Relaxed structures: MoCo6Al

In MoCo6Al, one Co atom in 18 (site 2 of 2) was replaced by Mn, Fe or Ni. All runs used one cell of 24 atoms, in which the atoms and the lattice relaxed.

Mn substituting for Co (site 2 of 2) in MoCo6Al (P-6m2), 1 in 18, spin-polarized, relaxed in PBEsol:
24
Lattice="-5.0176 -0.0193 -4.0114 2.5239 4.3715 -4.0093 2.4921 -4.3551 -4.0114" pbc="T T T"
Co -1.229 -2.211 -8.009
Co -2.499 0.032 -8.009
Mo 0.002 -0.004 -8.021
Co 2.528 0.013 -8.035
Co -1.28 2.144 -8.034
Mo -2.46 4.333 -7.982
Co -1.238 -3.625 -6.011
Mn 1.144 -3.578 -6.017
Al -2.535 -1.453 -6.017
Co -0.006 -1.491 -6.022
Al 2.519 -1.395 -5.992
Co -1.298 0.744 -6.006
Co -3.75 0.753 -6.013
Co 1.299 0.768 -6.025
Co 3.722 0.768 -6.026
Co -2.51 2.842 -6.007
Al -0.027 2.868 -6.04
Co 2.488 2.886 -6.019
Co -1.226 -2.205 -4.024
Co 1.24 -2.211 -4.014
Co -2.483 0.011 -4.008
Mo 0.033 -0.02 -4.05
Co -1.242 2.155 -3.997
Co 1.275 2.178 -4.01

Fe substituting for Co (site 2 of 2) in MoCo6Al (P-6m2), 1 in 18, spin-polarized, relaxed in PBEsol:
24
Lattice="-5.0135 -0.0243 -4.0501 2.5273 4.3775 -4.0495 2.4857 -4.354 -4.0501" pbc="T T T"
Co -1.248 -2.203 -8.087
Co -2.493 0.011 -8.092
Mo 0.015 -0.009 -8.1
Co 2.528 0.021 -8.108
Co -1.257 2.153 -8.108
Mo -2.456 4.334 -8.062
Co -1.238 -3.622 -6.072
Fe 1.174 -3.597 -6.075
Al -2.538 -1.453 -6.075
Co -0.01 -1.496 -6.079
Al 2.501 -1.398 -6.067
Co -1.296 0.738 -6.069
Co -3.746 0.752 -6.071
Co 1.293 0.771 -6.081
Co 3.726 0.776 -6.081
Co -2.507 2.847 -6.068
Al -0.025 2.886 -6.083
Co 2.488 2.891 -6.078
Co -1.244 -2.197 -4.063
Co 1.248 -2.202 -4.052
Mo 0.032 -0.017 -4.088
Co -2.483 -0.004 -4.048
Co -1.241 2.153 -4.041
Co 1.273 2.183 -4.05

Ni substituting for Co (site 2 of 2) in MoCo6Al (P-6m2), 1 in 18, spin-polarized, relaxed in PBEsol:
24
Lattice="-5.0196 0.0024 -4.051 2.5077 4.3435 -4.0511 2.5118 -4.3459 -4.051" pbc="T T T"
Mo 0.004 -0.004 -12.121
Co -1.247 -2.179 -8.104
Mo -0.005 0.003 -8.102
Co 2.508 0.015 -8.097
Co -1.272 2.168 -8.102
Co -1.21 -3.6 -6.073
Ni 1.226 -3.603 -6.077
Co 0.005 -1.496 -6.08
Al -2.505 -1.449 -6.077
Al 2.514 -1.447 -6.077
Co -3.731 0.745 -6.074
Co -1.299 0.744 -6.078
Co 1.298 0.746 -6.082
Co 3.726 0.751 -6.075
Co -2.508 2.849 -6.071
Al -0.001 2.892 -6.076
Co 2.509 2.856 -6.08
Co -2.514 0.017 -4.056
Mo 0.005 -0.002 -4.083
Co 2.506 0.015 -4.052
Co -1.271 2.167 -4.056
Co 1.266 2.165 -4.051
Co -1.244 -2.174 -4.049
Co 1.24 -2.177 -4.046

Ni substituting for Co (site 2 of 2) in MoCo6Al (P-6m2), 1 in 18, spin-polarized, relaxed in r2SCAN (doubtful):
24
Lattice="-5.0397 0.0125 -4.1273 2.5083 4.3446 -4.1265 2.5307 -4.3583 -4.1273" pbc="T T T"
Mo -0.009 0.001 -12.346
Co -1.265 -2.17 -8.258
Co 1.256 -2.173 -8.252
Mo -0.021 0.011 -8.254
Co 2.509 -0.003 -8.256
Co -1.271 2.186 -8.253
Co -1.197 -3.608 -6.188
Ni 1.244 -3.615 -6.191
Al -2.504 -1.452 -6.191
Co 0.017 -1.505 -6.193
Al 2.543 -1.461 -6.193
Co -1.305 0.75 -6.197
Co 1.309 0.736 -6.2
Co 3.737 0.741 -6.183
Co -3.744 0.751 -6.183
Co -2.515 2.855 -6.181
Al 0.005 2.885 -6.188
Co 2.517 2.853 -6.198
Mo -0.006 0.006 -4.162
Co -1.263 -2.165 -4.123
Co 1.252 -2.175 -4.13
Co -2.53 0.015 -4.124
Co 2.51 -0.006 -4.128
Co 1.256 2.171 -4.127
